Relaxed structures: GeSi3O8

The amount of Cl in GeSi3O8 was varied, by putting it in place of one O atom (site 4 of 4) in cells of 36, 24 and 12 atoms. In each cell the atoms and the lattice relaxed.

Cl substituting for O (site 4 of 4) in GeSi3O8 (Pmmm), 4.17% Cl, relaxed in PBE (VASP):
36
Lattice="0 6.2929 0 0 0 6.1467 8.3721 0 0" pbc="T T T"
Si 5.581 0.016 0
O 4.207 1.158 0
O 6.956 1.158 0
Cl 1.395 1.327 0
Si 4.204 3.142 0
Si 6.959 3.142 0
Si 1.395 3.497 0
O 4.264 5.066 0
O 6.899 5.066 0
O 1.395 5.183 0
Si 2.974 6.176 0
Si 8.189 6.176 0
O 5.581 3.106 1.122
O 2.806 3.249 1.114
O 8.357 3.249 1.114
O 2.835 6.236 1.875
O 8.328 6.236 1.875
O 5.581 6.285 1.886
O 1.395 1.785 3.073
O 4.191 1.832 3.073
O 6.972 1.832 3.073
Ge 2.799 3.14 3.073
Ge 5.581 3.115 3.073
Ge 8.364 3.14 3.073
O 4.223 4.418 3.073
O 6.94 4.418 3.073
O 1.395 4.456 3.073
Si 1.395 6.252 3.073
Si 4.208 6.26 3.073
Si 6.955 6.26 3.073
O 2.835 6.236 4.272
O 8.328 6.236 4.272
O 5.581 6.285 4.261
O 5.581 3.106 5.025
O 2.806 3.249 5.033
O 8.357 3.249 5.033

Cl substituting for O (site 4 of 4) in GeSi3O8 (Pmmm), 6.25% Cl, relaxed in PBE (VASP):
{"group": "Cmm2", "cell": {"a": 5.595, "b": 12.346, "c": 6.486}, "sites": [["Cl", "2a", 0, 0, 0.212], ["Ge", "4c", 0.25, 0.25, 0.4945], ["O", "2a", 0, 0, 0.8224], ["O", "2b", 0, 0.5, 0.1639], ["O", "2b", 0, 0.5, 0.8001], ["O", "4e", 0, 0.2478, 0.7031], ["O", "4e", 0, 0.2491, 0.2845], ["O", "8f", 0.2472, 0.3473, 0.9877], ["O", "8f", 0.2479, 0.41, 0.5162], ["Si", "2a", 0, 0, 0.5582], ["Si", "2b", 0, 0.5, 0.5228], ["Si", "4d", 0.2275, 0.5, 0.9828], ["Si", "4e", 0, 0.2498, 0.9877]]}

Cl substituting for O (site 4 of 4) in GeSi3O8 (Pmmm), 12.5% Cl, relaxed in PBE (VASP) (doubtful):
12
Lattice="2.7713 0 0 0 8.1159 0 0 0 6.2659" pbc="T T T"
Cl 1.386 1.376 0
Si 1.386 4.725 0
O 1.386 6.516 0
Si 0 7.69 0
O 0 4.483 1.116
O 0 7.655 1.992
O 1.386 3.111 3.133
Ge 0 4.236 3.133
O 1.386 5.66 3.133
Si 1.386 7.337 3.133
O 0 7.655 4.274
O 0 4.483 5.15
